Monoclinic CoNi4Pd from first principles

This crystal was built from CoPd5 (R32) by replacing 80% of the Pd by Ni in an ordered pattern.

Method
Structure relaxed by r2SCAN in our DFT code. Also run on that structure: rVV10 (VASP). Relaxed separately: PBEsol (our DFT code) and the machine-learned potential MACE-MPA-0.

Computing times, on virtual CPUs of a shared AMD EPYC server
Method | k-points | One run
r2SCAN (our DFT code) | 9×9×9 | 3.1 min on 2 CPUs
PBEsol (our DFT code) | 9×9×9 | 3.4 min on 1 CPU
rVV10 (VASP) | 9×9×9 | not given
r2SCAN (our DFT code, second run) | 9×9×9 | 5.3 min on 2 CPUs
MACE-MPA-0 | n/a | under 1 s on 1 CPU
One run is the wall time to compute the 6-atom cell from scratch, at fixed geometry with those k-points, plus any analysis of its bands, orbitals and charges, which differs between methods.

r2SCAN tends to overstate a metal's moments. The density of states is a broadened average over interpolated bands, and can be 20% or more from the value at the Fermi level itself. The spins were started parallel, and another order may lie lower.

Structure
Monoclinic, C2 (No. 5), with a = 7.576 Å, b = 4.378 Å, c = 4.838 Å, β = 121.6°
Co 2a (0, 0.990, 0)
Ni 4c (0.163, 0.505, 0.001), 4c (0.332, 0.166, 0.496)
Pd 2b (0, 0.168, 1/2)

Properties
Property | r2SCAN | PBEsol | MACE-MPA-0 | rVV10
Formation energy (eV/atom) | 0.067 | 0.056 | 0.055 | n/a
Spin moment per atom (μB) | 0.89 | 0.78 | n/a | 0.77
Volume per atom (Å³) | 11.39 | 11.20 | 11.79 | n/a
Bulk modulus (GPa) | n/a | 224 | 197 | n/a
Density of states within 0.4 eV of E_F (states/eV per atom) | 1.26 | 1.41 | n/a | 1.46
Shear modulus (GPa) | n/a | 83 | 81 | n/a
Debye temperature from elasticity (K) | n/a | 432 | 430 | n/a

It has no band gap in r2SCAN, and the states at the Fermi level are mainly Ni d. The force field EAM disagrees on the shear modulus, giving 60 GPa.

Stability
At 0 K, r2SCAN finds no imaginary vibration at the zone centre. In r2SCAN it is unstable against its elements.